Trigonal VWAl2N4 from first principles

VWAl2N4 was built from VWMo2N4 (P3m1; itself made from MoN by substitution) by replacing Mo by Al.

Structure relaxed by PBE in the program VASP. Relaxed separately: the machine-learned potential MACE-MPA-0.

Computing times, on virtual CPUs of a shared server
Method | k-points | One run
PBE (VASP) | 16×16×4 | 2.2 min on 1 CPU
r2SCAN (VASP) | 16×16×4 | 7.4 min on 1 CPU
MACE-MPA-0 | n/a | under 1 s on 1 CPU
One run is the wall time to compute the 8-atom cell from scratch, at fixed geometry with those k-points, plus any analysis of its bands, orbitals and charges, which differs between methods.

A machine-learned potential finds that this structure, once disturbed, distorts and gains at least 137 meV per atom. The density of states is a broadened average over interpolated bands, and can be 20% or more from the value at the Fermi level itself.

data_VWAl2N4
_symmetry_space_group_name_H-M 'P3m1'
_symmetry_Int_Tables_number 156
_cell_length_a 2.821
_cell_length_b 2.821
_cell_length_c 10.566
_cell_angle_alpha 90
_cell_angle_beta 90
_cell_angle_gamma 120
loop_
_atom_site_label
_atom_site_fract_x
_atom_site_fract_y
_atom_site_fract_z
N1 0.3333 0.6667 0.6145
N2 0.6667 0.3333 0.3872
N3 0.6667 0.3333 0.1404
N4 0.3333 0.6667 0.8574
V1 0 0 0.2615
Al1 0 0 0.7379
Al2 0 0 0.501
W1 0 0 0.0002

Property | Method and value
Formation energy (eV/atom) | PBE gives −0.761, MACE-MPA-0 gives −0.756
Volume per atom (Å³) | PBE gives 9.10, MACE-MPA-0 gives 9.11
Density of states at E_F (states/eV per atom) | PBE gives 0.18

It has no band gap in PBE, and the states at the Fermi level are mainly W d and V d.

At 0 K, MACE-MPA-0 finds it unstable against strain.